Computed properties of CdAl7 (Fm-3m)

This crystal was built from MgIn7 (Fm-3m) by replacing Mg by Cd, then replacing In by Al.

VASP relaxed the cell in r2SCAN, with PBE PAW potentials (Al, Cd), a 450 eV cutoff, Gaussian smearing of 0.1 eV. A copy was also relaxed with the hybrid HSE06 (VASP) and PBEsol (VASP).

Computing times, on virtual CPUs of a shared Intel Xeon server
Method | k-points | One run
r2SCAN (VASP) | 7×7×7 | not given
r2SCAN (GPAW) | 7×7×7 | 74 s on 2 CPUs
PBEsol (VASP) | 7×7×7 | not given
HSE06 (VASP) | 6×6×6 | not given
One run is the wall time to compute the 8-atom cell from scratch, at fixed geometry with those k-points, plus any analysis of its bands, orbitals and charges, which differs between methods. HSE06 (VASP) takes its exact exchange from every second k-point along each axis.

HSE06 tends to make a metal's bands too wide and its moments too large, so a GGA is often nearer to measurement. The density of states is a broadened average over interpolated bands, and can be 20% or more from the value at the Fermi level itself.

The crystal is cubic (Fm-3m). Its primitive cell in JSON:
{"lattice_angstrom": [[0.0, 4.0598, 4.0598], [4.0598, 0.0, 4.0598], [4.0598, 4.0598, 0.0]], "species": ["Cd", "Al", "Al", "Al", "Al", "Al", "Al", "Al"], "fractional": [[0.0, 0.0, 0.0], [0.5, 0.5, 0.5], [0.5, 0.0, 0.0], [0.5, 0.0, 0.5], [0.0, 0.5, 0.5], [0.0, 0.5, 0.0], [0.5, 0.5, 0.0], [0.0, 0.0, 0.5]]}

At 0 K, the machine-learned potential MACE-MPA-0 finds no imaginary vibration in a supercell of 64 atoms. In r2SCAN it is unstable against its elements.

Method | Formation energy (eV/atom) | Volume per atom (Å³) | Bulk modulus (GPa) | Density of states at E_F (states/eV per atom)
r2SCAN | 0.102 | 16.73 | n/a | 0.32
HSE06 | 0.085 | 17.19 | n/a | 0.38
PBEsol | 0.070 | 16.97 | 75 | 0.35

It has no band gap in r2SCAN, and the states at the Fermi level are mainly Al p and Al s. It has none in HSE06 either. With 9×9×9 k-points in place of 7×7×7, r2SCAN gives a density of states at E_F of 0.36 states/eV per atom. GAM in the program VASP disagrees on the bulk modulus, giving 107 GPa. BLYP in the program Quantum ESPRESSO disagrees on the volume per atom, giving 18.89 Å³.